Relaxed structures: TiNb

Films of TiNb with (110) faces were cut to different thicknesses. Each has the bulk's composition, and bare surfaces. The in-plane lattice was held at the bulk's, and all atoms relaxed.

The (110) surface of TiNb (P4/nmm), 4.6 Å film, relaxed in r2SCAN (VASP):
8
Lattice="6.5155 0 0 0 4.6449 0 0 0 15.2974" pbc="T T F"
Nb 4.004 1.161 6.54
Nb 2.512 3.484 6.54
Ti 0.889 1.161 6.705
Ti 5.626 3.484 6.705
Ti 5.626 1.161 8.592
Ti 0.889 3.484 8.592
Nb 2.512 1.161 8.758
Nb 4.004 3.484 8.758

The (110) surface of TiNb (P4/nmm), 4.6 Å film, relaxed in PBEsol (GPAW):
8
Lattice="6.4406 0 0 0 4.5953 0 0 0 15.2974" pbc="T T F"
Nb 3.967 1.149 6.557
Nb 2.473 3.446 6.557
Ti 0.87 1.149 6.699
Ti 5.571 3.446 6.699
Ti 5.571 1.149 8.598
Ti 0.87 3.446 8.598
Nb 2.473 1.149 8.74
Nb 3.967 3.446 8.74

The (110) surface of TiNb (P4/nmm), 6.9 Å film, relaxed in r2SCAN (VASP):
12
Lattice="6.5155 0 0 0 4.6449 0 0 0 17.5948" pbc="T T F"
Nb 3.959 1.161 6.522
Nb 2.557 3.484 6.522
Ti 0.898 1.161 6.665
Ti 5.618 3.484 6.665
Nb 2.477 1.161 8.797
Ti 5.639 1.161 8.797
Ti 0.877 3.484 8.797
Nb 4.039 3.484 8.797
Ti 0.898 1.161 10.93
Ti 5.618 3.484 10.93
Nb 3.959 1.161 11.073
Nb 2.557 3.484 11.073

The (110) surface of TiNb (P4/nmm), 6.9 Å film, relaxed in PBEsol (GPAW):
12
Lattice="6.4406 0 0 0 4.5953 0 0 0 17.5948" pbc="T T F"
Nb 3.933 1.149 6.55
Nb 2.507 3.446 6.55
Ti 0.878 1.149 6.671
Ti 5.562 3.446 6.671
Nb 2.443 1.149 8.797
Ti 5.588 1.149 8.797
Ti 0.853 3.446 8.797
Nb 3.998 3.446 8.797
Ti 0.878 1.149 10.924
Ti 5.562 3.446 10.924
Nb 3.933 1.149 11.045
Nb 2.507 3.446 11.045
